Relaxed structures: Li35CoO36

A second Co atom was put on Li sites at different distances from the first, in Co-doped LiO. All runs used one cell of 72 atoms, in which the atoms and the lattice relaxed.

Li35CoO36 (R-3m), spin-polarized, relaxed in HSE06:
{"group": "R-3m", "cell": {"a": 9.365, "c": 22.892}, "sites": [["Co", "3a", 0, 0, 0], ["Li", "3b", 0, 0, 0.5], ["Li", "6c", 0, 0, 0.167], ["Li", "6c", 0, 0, 0.3332], ["Li", "18f", 0, 0.3338, 0], ["Li", "18g", 0, 0.3329, 0.5], ["Li", "18h", 0.1105, 0.2211, 0.5831], ["Li", "18h", 0.1107, 0.5554, 0.5828], ["Li", "18h", 0.111, 0.5555, 0.9167], ["O", "18h", 0.1079, 0.5539, 0.7176], ["O", "18h", 0.1108, 0.5554, 0.7835], ["O", "18h", 0.111, 0.5555, 0.3838], ["O", "18h", 0.1111, 0.2221, 0.3839], ["O", "18h", 0.1111, 0.2221, 0.7825], ["O", "18h", 0.1111, 0.2221, 0.4493]]}

Li35CoO36 (R-3m), spin-polarized, relaxed in PBEsol:
{"group": "R-3m", "cell": {"a": 9.342, "c": 22.813}, "sites": [["Co", "3a", 0, 0, 0], ["Li", "3b", 0, 0, 0.5], ["Li", "6c", 0, 0, 0.1668], ["Li", "6c", 0, 0, 0.3336], ["Li", "18f", 0, 0.3325, 0], ["Li", "18g", 0, 0.3333, 0.5], ["Li", "18h", 0.1087, 0.5543, 0.2495], ["Li", "18h", 0.11, 0.555, 0.5816], ["Li", "18h", 0.1111, 0.2221, 0.2498], ["O", "18h", 0.1063, 0.2125, 0.0466], ["O", "18h", 0.1107, 0.5553, 0.3831], ["O", "18h", 0.1108, 0.2216, 0.45], ["O", "18h", 0.1108, 0.2216, 0.7833], ["O", "18h", 0.111, 0.2219, 0.3833], ["O", "18h", 0.111, 0.222, 0.1181]]}

Li35CoO36 (R-3m), spin-polarized, relaxed in r2SCAN:
{"group": "R-3m", "cell": {"a": 9.326, "c": 22.888}, "sites": [["Co", "3a", 0, 0, 0], ["Li", "3b", 0, 0, 0.5], ["Li", "6c", 0, 0, 0.167], ["Li", "6c", 0, 0, 0.3335], ["Li", "18f", 0, 0.3333, 0], ["Li", "18g", 0, 0.3328, 0.5], ["Li", "18h", 0.1099, 0.555, 0.582], ["Li", "18h", 0.11, 0.555, 0.2498], ["Li", "18h", 0.1111, 0.2222, 0.2499], ["O", "18h", 0.1095, 0.219, 0.0483], ["O", "18h", 0.1109, 0.5554, 0.3832], ["O", "18h", 0.1109, 0.2217, 0.7833], ["O", "18h", 0.1109, 0.2219, 0.45], ["O", "18h", 0.111, 0.222, 0.3832], ["O", "18h", 0.1111, 0.2222, 0.1179]]}

Li35CoO36 (R-3m), spin-polarized, relaxed in r2SCAN+rVV10:
{"group": "R-3m", "cell": {"a": 9.293, "c": 22.791}, "sites": [["Co", "3a", 0, 0, 0], ["Li", "3b", 0, 0, 0.5], ["Li", "6c", 0, 0, 0.1671], ["Li", "6c", 0, 0, 0.3335], ["Li", "18f", 0, 0.3335, 0], ["Li", "18g", 0, 0.3328, 0.5], ["Li", "18h", 0.1099, 0.555, 0.5819], ["Li", "18h", 0.1099, 0.555, 0.2498], ["Li", "18h", 0.1111, 0.5556, 0.9166], ["O", "18h", 0.1095, 0.219, 0.0482], ["O", "18h", 0.1108, 0.5554, 0.383], ["O", "18h", 0.1109, 0.2217, 0.7835], ["O", "18h", 0.1109, 0.2219, 0.4501], ["O", "18h", 0.111, 0.222, 0.3831], ["O", "18h", 0.1111, 0.2222, 0.1181]]}

Li17CoO18 (Cm), close pair, spin-polarized, relaxed in HSE06:
{"group": "Cm", "cell": {"a": 16.286, "b": 9.206, "c": 9.62, "beta": 124.34}, "sites": [["Co", "2a", 0.0195, 0, 0.0487], ["Co", "2a", 0.4926, 0.5, 0.7493], ["Li", "2a", 0.0021, 0.5, 0.5103], ["Li", "2a", 0.14, 0.5, 0.2503], ["Li", "2a", 0.1593, 0.5, 0.9865], ["Li", "2a", 0.1768, 0, 0.5136], ["Li", "2a", 0.1885, 0.5, 0.7489], ["Li", "2a", 0.3101, 0, 0.2525], ["Li", "2a", 0.3311, 0.5, 0.4631], ["Li", "2a", 0.3433, 0, 0.0089], ["Li", "2a", 0.3625, 0, 0.7481], ["Li", "2a", 0.4697, 0.5, 0.2583], ["Li", "4b", 0.006, 0.3306, 0.0061], ["Li", "4b", 0.0187, 0.3132, 0.7403], ["Li", "4b", 0.152, 0.1731, 0.2707], ["Li", "4b", 0.1646, 0.1706, 0.0028], ["Li", "4b", 0.1737, 0.3389, 0.5139], ["Li", "4b", 0.1907, 0.1642, 0.7454], ["Li", "4b", 0.304, 0.3322, 0.2403], ["Li", "4b", 0.3218, 0.3336, 0.9833], ["Li", "4b", 0.3388, 0.1823, 0.495], ["Li", "4b", 0.3662, 0.3354, 0.7475], ["Li", "4b", 0.4756, 0.1671, 0.256], ["Li", "4b", 0.4957, 0.3426, 0.4985], ["O", "2a", 0.0049, 0.5, 0.8471], ["O", "2a", 0.0622, 0.5, 0.3478], ["O", "2a", 0.1062, 0, 0.6355], ["O", "2a", 0.1448, 0, 0.8171], ["O", "2a", 0.1757, 0, 0.1901], ["O", "2a", 0.2413, 0, 0.3765], ["O", "2a", 0.2715, 0.5, 0.6598], ["O", "2a", 0.3218, 0.5, 0.1256], ["O", "2a", 0.3308, 0.5, 0.8475], ["O", "2a", 0.3818, 0.5, 0.3134], ["O", "2a", 0.4439, 0, 0.6587], ["O", "2a", 0.4995, 0, 0.1586], ["O", "4b", 0.0023, 0.156, 0.1615], ["O", "4b", 0.0212, 0.1386, 0.9146], ["O", "4b", 0.0643, 0.1603, 0.3473], ["O", "4b", 0.1026, 0.3312, 0.6494], ["O", "4b", 0.1623, 0.3299, 0.8378], ["O", "4b", 0.1625, 0.334, 0.1523], ["O", "4b", 0.2276, 0.3377, 0.3406], ["O", "4b", 0.2766, 0.17, 0.6601], ["O", "4b", 0.3282, 0.1648, 0.143], ["O", "4b", 0.3364, 0.1683, 0.8487], ["O", "4b", 0.3914, 0.1671, 0.332], ["O", "4b", 0.4268, 0.3495, 0.6047]]}

Li17CoO18 (Cm), close pair, spin-polarized, relaxed in PBEsol:
{"group": "Cm", "cell": {"a": 16.287, "b": 9.213, "c": 9.56, "beta": 124.56}, "sites": [["Co", "2a", 0.0208, 0, 0.0491], ["Co", "2a", 0.4937, 0.5, 0.7532], ["Li", "2a", 0.0014, 0.5, 0.5069], ["Li", "2a", 0.1401, 0.5, 0.2508], ["Li", "2a", 0.1606, 0.5, 0.9894], ["Li", "2a", 0.1758, 0, 0.508], ["Li", "2a", 0.1881, 0.5, 0.7476], ["Li", "2a", 0.3103, 0, 0.2543], ["Li", "2a", 0.3296, 0.5, 0.4651], ["Li", "2a", 0.3452, 0, 0.0117], ["Li", "2a", 0.3622, 0, 0.7481], ["Li", "2a", 0.4708, 0.5, 0.2562], ["Li", "4b", 0.0048, 0.3308, 0.0067], ["Li", "4b", 0.0198, 0.3136, 0.7431], ["Li", "4b", 0.1501, 0.1721, 0.2684], ["Li", "4b", 0.1653, 0.1705, 0.0046], ["Li", "4b", 0.172, 0.3371, 0.51], ["Li", "4b", 0.1908, 0.1659, 0.7439], ["Li", "4b", 0.3044, 0.3326, 0.2411], ["Li", "4b", 0.3256, 0.3353, 0.9867], ["Li", "4b", 0.3381, 0.1795, 0.4956], ["Li", "4b", 0.3663, 0.3372, 0.749], ["Li", "4b", 0.4763, 0.1689, 0.256], ["Li", "4b", 0.496, 0.3423, 0.4949], ["O", "2a", 0.0055, 0.5, 0.8495], ["O", "2a", 0.0628, 0.5, 0.3499], ["O", "2a", 0.1063, 0, 0.6333], ["O", "2a", 0.136, 0, 0.8122], ["O", "2a", 0.1732, 0, 0.1839], ["O", "2a", 0.2432, 0, 0.3787], ["O", "2a", 0.2681, 0.5, 0.6511], ["O", "2a", 0.3208, 0.5, 0.1244], ["O", "2a", 0.3306, 0.5, 0.8441], ["O", "2a", 0.3838, 0.5, 0.3176], ["O", "2a", 0.4428, 0, 0.6565], ["O", "2a", 0.4985, 0, 0.156], ["O", "4b", 0.0212, 0.1415, 0.9131], ["O", "4b", 0.0661, 0.1621, 0.3527], ["O", "4b", 0.1016, 0.3304, 0.6478], ["O", "4b", 0.1616, 0.3339, 0.1501], ["O", "4b", 0.1639, 0.3297, 0.8412], ["O", "4b", 0.2289, 0.3369, 0.3434], ["O", "4b", 0.2767, 0.17, 0.6589], ["O", "4b", 0.3281, 0.1648, 0.1426], ["O", "4b", 0.3368, 0.1673, 0.8521], ["O", "4b", 0.3932, 0.1671, 0.3366], ["O", "4b", 0.4278, 0.3507, 0.6067], ["O", "4b", 0.4996, 0.345, 0.1559]]}

Li17CoO18 (Cm), close pair, spin-polarized, relaxed in r2SCAN:
{"group": "Cm", "cell": {"a": 16.231, "b": 9.191, "c": 9.577, "beta": 124.31}, "sites": [["Co", "2a", 0.0061, 0, 0.2485], ["Co", "2a", 0.4812, 0.5, 0.9545], ["Li", "2a", 0.0306, 0, 0.743], ["Li", "2a", 0.1375, 0.5, 0.2516], ["Li", "2a", 0.1574, 0.5, 0.9911], ["Li", "2a", 0.1701, 0, 0.5349], ["Li", "2a", 0.1892, 0.5, 0.7458], ["Li", "2a", 0.311, 0, 0.2523], ["Li", "2a", 0.3239, 0.5, 0.4896], ["Li", "2a", 0.34, 0, 0.0128], ["Li", "2a", 0.3603, 0, 0.7497], ["Li", "2a", 0.4979, 0, 0.4913], ["Li", "4b", 0.0045, 0.1586, 0.504], ["Li", "4b", 0.0246, 0.3323, 0.7445], ["Li", "4b", 0.1335, 0.1637, 0.2524], ["Li", "4b", 0.1617, 0.3202, 0.5044], ["Li", "4b", 0.1759, 0.1654, 0.0146], ["Li", "4b", 0.1961, 0.1675, 0.7587], ["Li", "4b", 0.3088, 0.3346, 0.2549], ["Li", "4b", 0.3275, 0.1623, 0.4889], ["Li", "4b", 0.3341, 0.3302, 0.9951], ["Li", "4b", 0.3495, 0.3279, 0.7317], ["Li", "4b", 0.4802, 0.1864, 0.2577], ["Li", "4b", 0.4953, 0.1688, 0.994], ["O", "2a", 0.0019, 0.5, 0.8442], ["O", "2a", 0.0572, 0.5, 0.344], ["O", "2a", 0.1171, 0, 0.6827], ["O", "2a", 0.168, 0, 0.153], ["O", "2a", 0.1792, 0, 0.8756], ["O", "2a", 0.2301, 0, 0.346], ["O", "2a", 0.2576, 0.5, 0.6222], ["O", "2a", 0.3252, 0.5, 0.8147], ["O", "2a", 0.3554, 0.5, 0.1793], ["O", "2a", 0.3927, 0.5, 0.3637], ["O", "2a", 0.4375, 0, 0.6503], ["O", "2a", 0.4944, 0, 0.1508], ["O", "4b", 0.0006, 0.1549, 0.8419], ["O", "4b", 0.0731, 0.1499, 0.395], ["O", "4b", 0.1071, 0.3325, 0.6634], ["O", "4b", 0.1628, 0.3323, 0.1487], ["O", "4b", 0.1721, 0.3347, 0.8578], ["O", "4b", 0.2234, 0.3301, 0.342], ["O", "4b", 0.2717, 0.163, 0.656], ["O", "4b", 0.3361, 0.1697, 0.1598], ["O", "4b", 0.3387, 0.1663, 0.849], ["O", "4b", 0.3981, 0.1689, 0.3534], ["O", "4b", 0.4348, 0.3389, 0.6496], ["O", "4b", 0.4788, 0.3575, 0.0868]]}

Li17CoO18 (Cm), close pair, spin-polarized, relaxed in r2SCAN+rVV10:
{"group": "Cm", "cell": {"a": 16.165, "b": 9.165, "c": 9.529, "beta": 124.35}, "sites": [["Co", "2a", 0.0055, 0, 0.2485], ["Co", "2a", 0.4817, 0.5, 0.9552], ["Li", "2a", 0.0307, 0, 0.743], ["Li", "2a", 0.1375, 0.5, 0.2517], ["Li", "2a", 0.1591, 0.5, 0.9931], ["Li", "2a", 0.1705, 0, 0.5343], ["Li", "2a", 0.1894, 0.5, 0.746], ["Li", "2a", 0.3109, 0, 0.2522], ["Li", "2a", 0.3239, 0.5, 0.4893], ["Li", "2a", 0.3398, 0, 0.0119], ["Li", "2a", 0.3605, 0, 0.7498], ["Li", "2a", 0.4982, 0, 0.4921], ["Li", "4b", 0.0044, 0.1591, 0.5042], ["Li", "4b", 0.025, 0.3326, 0.7453], ["Li", "4b", 0.1333, 0.1638, 0.2528], ["Li", "4b", 0.1617, 0.3205, 0.504], ["Li", "4b", 0.1758, 0.1657, 0.0143], ["Li", "4b", 0.1962, 0.1675, 0.7582], ["Li", "4b", 0.3084, 0.3345, 0.2545], ["Li", "4b", 0.3275, 0.1624, 0.4893], ["Li", "4b", 0.3338, 0.3303, 0.9951], ["Li", "4b", 0.3496, 0.3282, 0.7317], ["Li", "4b", 0.4802, 0.1859, 0.2575], ["Li", "4b", 0.4956, 0.1683, 0.9946], ["O", "2a", 0.0024, 0.5, 0.8451], ["O", "2a", 0.0574, 0.5, 0.3446], ["O", "2a", 0.1168, 0, 0.6812], ["O", "2a", 0.1672, 0, 0.1521], ["O", "2a", 0.1793, 0, 0.8752], ["O", "2a", 0.2299, 0, 0.3462], ["O", "2a", 0.2575, 0.5, 0.622], ["O", "2a", 0.3256, 0.5, 0.8156], ["O", "2a", 0.3525, 0.5, 0.1762], ["O", "2a", 0.3929, 0.5, 0.3631], ["O", "2a", 0.4376, 0, 0.6499], ["O", "2a", 0.4942, 0, 0.1504], ["O", "4b", 0.0014, 0.1552, 0.8428], ["O", "4b", 0.073, 0.1502, 0.3952], ["O", "4b", 0.1071, 0.3325, 0.663], ["O", "4b", 0.1625, 0.3321, 0.1487], ["O", "4b", 0.1724, 0.3347, 0.8581], ["O", "4b", 0.2237, 0.3301, 0.3432], ["O", "4b", 0.2717, 0.1629, 0.6552], ["O", "4b", 0.3357, 0.1696, 0.1589], ["O", "4b", 0.339, 0.1662, 0.8495], ["O", "4b", 0.3981, 0.169, 0.3534], ["O", "4b", 0.4348, 0.3387, 0.649], ["O", "4b", 0.4784, 0.3571, 0.087]]}

Li17CoO18 (C2), middle pair, spin-polarized, relaxed in HSE06:
{"group": "C2", "cell": {"a": 16.177, "b": 9.319, "c": 9.484, "beta": 124.74}, "sites": [["Co", "2a", 0, 0.0073, 0], ["Co", "2a", 0, 0.3257, 0], ["Li", "2a", 0, 0.6668, 0], ["Li", "2b", 0, 0.1668, 0.5], ["Li", "2b", 0, 0.497, 0.5], ["Li", "2b", 0, 0.8364, 0.5], ["Li", "4c", 0.0222, 0.0177, 0.7393], ["Li", "4c", 0.0222, 0.3158, 0.7394], ["Li", "4c", 0.0274, 0.6667, 0.7476], ["Li", "4c", 0.1363, 0.1667, 0.2706], ["Li", "4c", 0.1416, 0.5009, 0.2549], ["Li", "4c", 0.1418, 0.8324, 0.2553], ["Li", "4c", 0.167, 0.3286, 0.5091], ["Li", "4c", 0.1671, 0.0048, 0.5091], ["Li", "4c", 0.1676, 0.8341, 0.9967], ["Li", "4c", 0.1676, 0.4994, 0.9966], ["Li", "4c", 0.1682, 0.1666, 0.0065], ["Li", "4c", 0.1689, 0.6666, 0.5014], ["Li", "4c", 0.1932, 0.1667, 0.7503], ["Li", "4c", 0.194, 0.5004, 0.7487], ["Li", "4c", 0.194, 0.833, 0.7489], ["O", "4c", 0.0072, 0.8384, 0.8548], ["O", "4c", 0.0072, 0.4948, 0.855], ["O", "4c", 0.0201, 0.1666, 0.8821], ["O", "4c", 0.0573, 0.8366, 0.3374], ["O", "4c", 0.0574, 0.4968, 0.3376], ["O", "4c", 0.0764, 0.1667, 0.3973], ["O", "4c", 0.1045, 0.6666, 0.6472], ["O", "4c", 0.109, 0.3355, 0.6624], ["O", "4c", 0.109, 0.9979, 0.6626], ["O", "4c", 0.1574, 0.6667, 0.1443], ["O", "4c", 0.1641, 0.0016, 0.1631], ["O", "4c", 0.1641, 0.3316, 0.1633], ["O", "4c", 0.1689, 0.6666, 0.8399], ["O", "4c", 0.174, 0.9973, 0.8544], ["O", "4c", 0.174, 0.3361, 0.8545], ["O", "4c", 0.2233, 0.6667, 0.3363], ["O", "4c", 0.2288, 0.333, 0.3548], ["O", "4c", 0.2289, 0.0003, 0.3549]]}

Li17CoO18 (C2), middle pair, spin-polarized, relaxed in PBEsol (doubtful):
{"group": "C2", "cell": {"a": 16.173, "b": 9.254, "c": 9.449, "beta": 124.45}, "sites": [["Co", "2a", 0, 0.0119, 0], ["Co", "2a", 0, 0.3214, 0], ["Li", "2a", 0, 0.6667, 0], ["Li", "2b", 0, 0.1666, 0.5], ["Li", "2b", 0, 0.4924, 0.5], ["Li", "2b", 0, 0.8409, 0.5], ["Li", "4c", 0.0197, 0.024, 0.737], ["Li", "4c", 0.0197, 0.3093, 0.7369], ["Li", "4c", 0.0256, 0.6667, 0.7457], ["Li", "4c", 0.1351, "1/6", 0.2738], ["Li", "4c", 0.1427, 0.8343, 0.2532], ["Li", "4c", 0.1427, 0.4991, 0.2533], ["Li", "4c", 0.1664, 0.3235, 0.5109], ["Li", "4c", 0.1664, 0.0098, 0.5108], ["Li", "4c", 0.1674, 0.8357, 0.999], ["Li", "4c", 0.1674, 0.4977, 0.999], ["Li", "4c", 0.1707, 0.1667, 0.0126], ["Li", "4c", 0.1723, 0.6667, 0.5033], ["Li", "4c", 0.1909, 0.1667, 0.7467], ["Li", "4c", 0.1922, 0.4998, 0.748], ["Li", "4c", 0.1922, 0.8335, 0.748], ["O", "4c", 0.0084, 0.8462, 0.8704], ["O", "4c", 0.0085, 0.4872, 0.8704], ["O", "4c", 0.0196, 0.1667, 0.9], ["O", "4c", 0.0539, 0.4922, 0.3254], ["O", "4c", 0.0539, 0.8411, 0.3255], ["O", "4c", 0.0773, 0.1666, 0.4019], ["O", "4c", 0.1004, 0.6667, 0.6408], ["O", "4c", 0.1083, 0.3351, 0.6641], ["O", "4c", 0.1083, 0.9982, 0.6642], ["O", "4c", 0.1565, 0.6667, 0.1405], ["O", "4c", 0.1646, 0.0033, 0.1611], ["O", "4c", 0.1646, 0.3301, 0.1611], ["O", "4c", 0.1653, 0.6667, 0.8368], ["O", "4c", 0.1728, 0.9974, 0.8596], ["O", "4c", 0.1728, 0.3359, 0.8597], ["O", "4c", 0.2235, 0.6667, 0.336], ["O", "4c", 0.2313, 0.0007, 0.3576], ["O", "4c", 0.2313, 0.3326, 0.3576]]}

Li17CoO18 (C2), middle pair, spin-polarized, relaxed in r2SCAN:
{"group": "C2", "cell": {"a": 16.142, "b": 9.283, "c": 9.485, "beta": 124.64}, "sites": [["Co", "2a", 0, 0.0089, 0], ["Co", "2a", 0, 0.3245, 0], ["Li", "2a", 0, 0.6667, 0], ["Li", "2b", 0, 0.1667, 0.5], ["Li", "2b", 0, 0.496, 0.5], ["Li", "2b", 0, 0.8374, 0.5], ["Li", "4c", 0.0215, 0.3144, 0.7378], ["Li", "4c", 0.0215, 0.0189, 0.7378], ["Li", "4c", 0.0272, 0.6667, 0.7473], ["Li", "4c", 0.1361, 0.1666, 0.2726], ["Li", "4c", 0.1421, 0.5005, 0.2554], ["Li", "4c", 0.1421, 0.8329, 0.2554], ["Li", "4c", 0.1665, 0.3272, 0.5092], ["Li", "4c", 0.1665, 0.0061, 0.5091], ["Li", "4c", 0.1676, 0.4987, 0.9975], ["Li", "4c", 0.1676, 0.8347, 0.9975], ["Li", "4c", 0.1689, 0.6667, 0.5006], ["Li", "4c", 0.1693, 0.1667, 0.0078], ["Li", "4c", 0.1927, 0.1667, 0.7491], ["Li", "4c", 0.1938, 0.5004, 0.7482], ["Li", "4c", 0.1938, 0.8329, 0.7482], ["O", "4c", 0.0078, 0.4923, 0.8581], ["O", "4c", 0.0078, 0.841, 0.8581], ["O", "4c", 0.0216, 0.1667, 0.8881], ["O", "4c", 0.058, 0.4968, 0.3388], ["O", "4c", 0.058, 0.8366, 0.3388], ["O", "4c", 0.0771, 0.1667, 0.3999], ["O", "4c", 0.1034, 0.6667, 0.6447], ["O", "4c", 0.1085, 0.9978, 0.6614], ["O", "4c", 0.1085, 0.3355, 0.6615], ["O", "4c", 0.1562, 0.6667, 0.1416], ["O", "4c", 0.1628, 0.3313, 0.1609], ["O", "4c", 0.1629, 0.002, 0.1608], ["O", "4c", 0.169, 0.6667, 0.8412], ["O", "4c", 0.1744, 0.9971, 0.8571], ["O", "4c", 0.1745, 0.3363, 0.8573], ["O", "4c", 0.2238, 0.6667, 0.3376], ["O", "4c", 0.2297, 0.3332, 0.3569], ["O", "4c", 0.2298, 0.0001, 0.357]]}

Li17CoO18 (C2), middle pair, spin-polarized, relaxed in r2SCAN+rVV10:
{"group": "C2", "cell": {"a": 16.084, "b": 9.248, "c": 9.446, "beta": 124.64}, "sites": [["Co", "2a", 0, 0.0088, 0], ["Co", "2a", 0, 0.325, 0], ["Li", "2a", 0, 0.6666, 0], ["Li", "2b", 0, 0.1666, 0.5], ["Li", "2b", 0, 0.4964, 0.5], ["Li", "2b", 0, 0.837, 0.5], ["Li", "4c", 0.0216, 0.0189, 0.7378], ["Li", "4c", 0.0216, 0.3143, 0.7378], ["Li", "4c", 0.0272, 0.6666, 0.7482], ["Li", "4c", 0.1361, 0.1666, 0.2727], ["Li", "4c", 0.142, 0.8328, 0.2555], ["Li", "4c", 0.1421, 0.5006, 0.2557], ["Li", "4c", 0.1666, 0.3275, 0.5091], ["Li", "4c", 0.1666, 0.0057, 0.5092], ["Li", "4c", 0.1676, 0.8343, 0.9972], ["Li", "4c", 0.1676, 0.499, 0.9972], ["Li", "4c", 0.1685, 0.6667, 0.5009], ["Li", "4c", 0.1692, 0.1667, 0.0079], ["Li", "4c", 0.1931, 0.1667, 0.7498], ["Li", "4c", 0.1939, 0.833, 0.7485], ["Li", "4c", 0.194, 0.5003, 0.7486], ["O", "4c", 0.0077, 0.8409, 0.8578], ["O", "4c", 0.0078, 0.4924, 0.8578], ["O", "4c", 0.0215, 0.1667, 0.8878], ["O", "4c", 0.0584, 0.4967, 0.34], ["O", "4c", 0.0584, 0.8365, 0.3402], ["O", "4c", 0.077, 0.1666, 0.3998], ["O", "4c", 0.1033, 0.6667, 0.6444], ["O", "4c", 0.1084, 0.3354, 0.661], ["O", "4c", 0.1084, 0.9979, 0.661], ["O", "4c", 0.156, 0.6667, 0.1409], ["O", "4c", 0.1628, 0.0021, 0.1605], ["O", "4c", 0.1628, 0.3313, 0.1605], ["O", "4c", 0.169, 0.6666, 0.8418], ["O", "4c", 0.1744, 0.9972, 0.8577], ["O", "4c", 0.1745, 0.3361, 0.8578], ["O", "4c", 0.2238, 0.6667, 0.3378], ["O", "4c", 0.2298, 0.3331, 0.3575], ["O", "4c", 0.2299, 0.0003, 0.3576]]}

Li17CoO18 (R3m), far pair, spin-polarized, relaxed in HSE06:
{"group": "R3m", "cell": {"a": 9.256, "c": 24.062}, "sites": [["Co", "3a", 0, 0, 0.0003], ["Co", "3a", 0, 0, 0.8333], ["Li", "3a", 0, 0, 0.1697], ["Li", "3a", 0, 0, 0.3323], ["Li", "3a", 0, 0, 0.5078], ["Li", "3a", 0, 0, 0.6597], ["Li", "9b", 0.0855, 0.5427, 0.2501], ["Li", "9b", 0.1064, 0.2129, 0.9166], ["Li", "9b", 0.1096, 0.5548, 0.9167], ["Li", "9b", 0.2178, 0.1089, 0.4172], ["Li", "9b", 0.2196, 0.4392, 0.752], ["Li", "9b", 0.2201, 0.4402, 0.4129], ["Li", "18c", 0.0001, 0.3325, 0.0014], ["Li", "18c", 0.0003, 0.337, 0.1649], ["O", "9b", 0.108, 0.216, 0.7767], ["O", "9b", 0.1092, 0.2184, 0.715], ["O", "9b", 0.1101, 0.2202, 0.0599], ["O", "9b", 0.1102, 0.2204, 0.3819], ["O", "9b", 0.1105, 0.5553, 0.111], ["O", "9b", 0.1108, 0.2217, 0.1217], ["O", "9b", 0.2032, 0.1016, 0.9706], ["O", "9b", 0.204, 0.102, 0.864], ["O", "9b", 0.2187, 0.1094, 0.6131], ["O", "9b", 0.219, 0.1095, 0.5508], ["O", "9b", 0.2202, 0.4403, 0.8869], ["O", "9b", 0.2202, 0.4404, 0.9493]]}

Li17CoO18 (R3m), far pair, spin-polarized, relaxed in r2SCAN:
{"group": "R3m", "cell": {"a": 9.242, "c": 24.008}, "sites": [["Co", "3a", 0, 0, 0.0006], ["Co", "3a", 0, 0, 0.8333], ["Li", "3a", 0, 0, 0.1699], ["Li", "3a", 0, 0, 0.3324], ["Li", "3a", 0, 0, 0.5064], ["Li", "3a", 0, 0, 0.6598], ["Li", "9b", 0.0848, 0.5424, 0.25], ["Li", "9b", 0.1061, 0.2122, 0.9168], ["Li", "9b", 0.1096, 0.5548, 0.9167], ["Li", "9b", 0.2184, 0.1092, 0.4172], ["Li", "9b", 0.2196, 0.4393, 0.752], ["Li", "9b", 0.22, 0.44, 0.413], ["Li", "18c", 0.0005, 0.3369, 0.1654], ["Li", "18c", 0.0008, 0.3339, 0.6677], ["O", "9b", 0.1079, 0.2158, 0.7774], ["O", "9b", 0.1095, 0.219, 0.7143], ["O", "9b", 0.1099, 0.2198, 0.0588], ["O", "9b", 0.11, 0.22, 0.3814], ["O", "9b", 0.1108, 0.5554, 0.112], ["O", "9b", 0.1109, 0.2219, 0.1221], ["O", "9b", 0.2053, 0.1027, 0.9701], ["O", "9b", 0.2064, 0.1032, 0.8644], ["O", "9b", 0.2193, 0.1097, 0.6138], ["O", "9b", 0.2199, 0.1099, 0.5502], ["O", "9b", 0.2202, 0.4405, 0.886], ["O", "9b", 0.2204, 0.4407, 0.9499]]}

Li17CoO18 (R3m), far pair, spin-polarized, relaxed in r2SCAN+rVV10:
{"group": "R3m", "cell": {"a": 9.21, "c": 23.899}, "sites": [["Co", "3a", 0, 0, 0.0007], ["Co", "3a", 0, 0, 0.8332], ["Li", "3a", 0, 0, 0.1699], ["Li", "3a", 0, 0, 0.3324], ["Li", "3a", 0, 0, 0.506], ["Li", "3a", 0, 0, 0.6599], ["Li", "9b", 0.0846, 0.5423, 0.25], ["Li", "9b", 0.106, 0.2119, 0.9169], ["Li", "9b", 0.1097, 0.5548, 0.9167], ["Li", "9b", 0.2188, 0.1094, 0.4172], ["Li", "9b", 0.2196, 0.4392, 0.7521], ["Li", "9b", 0.2199, 0.4399, 0.413], ["Li", "18c", 0.0003, 0.3337, 0.6676], ["Li", "18c", 0.0006, 0.3368, 0.1655], ["O", "9b", 0.1079, 0.2157, 0.7775], ["O", "9b", 0.1095, 0.219, 0.7141], ["O", "9b", 0.1099, 0.2197, 0.0586], ["O", "9b", 0.1099, 0.2198, 0.3814], ["O", "9b", 0.1109, 0.5554, 0.1122], ["O", "9b", 0.1109, 0.2217, 0.1223], ["O", "9b", 0.2059, 0.1029, 0.9699], ["O", "9b", 0.2069, 0.1035, 0.8644], ["O", "9b", 0.2194, 0.1097, 0.6141], ["O", "9b", 0.22, 0.11, 0.5501], ["O", "9b", 0.2202, 0.4404, 0.8858], ["O", "9b", 0.2204, 0.4407, 0.95]]}
